Relaxed structures: C

The crystal structure of C was changed from diamond to R-3m (form 1), R-3m (form 2) or C2/m. The composition was held, and the atoms and the lattice relaxed within each structure's symmetry.

C (Fd-3m), relaxed in rev-vdW-DF2 (Quantum ESPRESSO):
{"group": "Fd-3m", "origin": 2, "cell": {"a": 3.569}, "sites": [["C", "8b", 0.125, 0.125, 0.625]]}

C (Fd-3m), relaxed in optB88-vdW (SIESTA):
{"group": "Fd-3m", "origin": 2, "cell": {"a": 3.604}, "sites": [["C", "8b", 0.125, 0.125, 0.625]]}

C (R-3m), started as R-3m (form 2), relaxed in rev-vdW-DF2 (Quantum ESPRESSO):
{"group": "R-3m", "cell": {"a": 2.465, "c": 20.232}, "sites": [["C", "6c", 0, 0, 0.0814], ["C", "6c", 0, 0, 0.252]]}
